Relaxed structures: MnPt3

In MnPt3, one Pt atom in 24 was replaced by Zn or Ir. All runs used one cell of 32 atoms, in which the atoms and the lattice relaxed.

Zn substituting for Pt in MnPt3 (Pm-3m), 1 in 24, spin-polarized, relaxed in r2SCAN:
{"group": "P4/mmm", "cell": {"a": 7.828, "c": 7.77}, "sites": [["Mn", "4j", 0.2526, 0.2526, 0], ["Mn", "4k", 0.2489, 0.2489, 0.5], ["Pt", "1b", 0, 0, 0.5], ["Pt", "1c", 0.5, 0.5, 0], ["Pt", "1d", 0.5, 0.5, 0.5], ["Pt", "2e", 0, 0.5, 0.5], ["Pt", "2f", 0, 0.5, 0], ["Pt", "8s", 0, 0.2472, 0.245], ["Pt", "8t", 0.2488, 0.5, 0.2509], ["Zn", "1a", 0, 0, 0]]}

Zn substituting for Pt in MnPt3 (Pm-3m), 1 in 24, spin-polarized, relaxed in PBEsol:
{"group": "P4/mmm", "cell": {"a": 7.75, "c": 7.713}, "sites": [["Mn", "4j", 0.2519, 0.2519, 0], ["Mn", "4k", 0.2492, 0.2492, 0.5], ["Pt", "1b", 0, 0, 0.5], ["Pt", "1c", 0.5, 0.5, 0], ["Pt", "1d", 0.5, 0.5, 0.5], ["Pt", "2e", 0, 0.5, 0.5], ["Pt", "2f", 0, 0.5, 0], ["Pt", "8s", 0, 0.2477, 0.2458], ["Pt", "8t", 0.2491, 0.5, 0.2505], ["Zn", "1a", 0, 0, 0]]}

Ir substituting for Pt in MnPt3 (Pm-3m), 1 in 24, spin-polarized, relaxed in r2SCAN:
{"group": "P4/mmm", "cell": {"a": 7.806, "c": 7.816}, "sites": [["Ir", "1a", 0, 0, 0], ["Mn", "4j", 0.2495, 0.2495, 0], ["Mn", "4k", 0.2494, 0.2494, 0.5], ["Pt", "1b", 0, 0, 0.5], ["Pt", "1c", 0.5, 0.5, 0], ["Pt", "1d", 0.5, 0.5, 0.5], ["Pt", "2e", 0, 0.5, 0.5], ["Pt", "2f", 0, 0.5, 0], ["Pt", "8s", 0, 0.249, 0.2471], ["Pt", "8t", 0.2496, 0.5, 0.2503]]}

Ir substituting for Pt in MnPt3 (Pm-3m), 1 in 24, spin-polarized, relaxed in PBEsol:
{"group": "P4/mmm", "cell": {"a": 7.73, "c": 7.752}, "sites": [["Ir", "1a", 0, 0, 0], ["Mn", "4j", 0.2486, 0.2486, 0], ["Mn", "4k", 0.2496, 0.2496, 0.5], ["Pt", "1b", 0, 0, 0.5], ["Pt", "1c", 0.5, 0.5, 0], ["Pt", "1d", 0.5, 0.5, 0.5], ["Pt", "2e", 0, 0.5, 0.5], ["Pt", "2f", 0, 0.5, 0], ["Pt", "8s", 0, 0.249, 0.2476], ["Pt", "8t", 0.2497, 0.5, 0.2501]]}
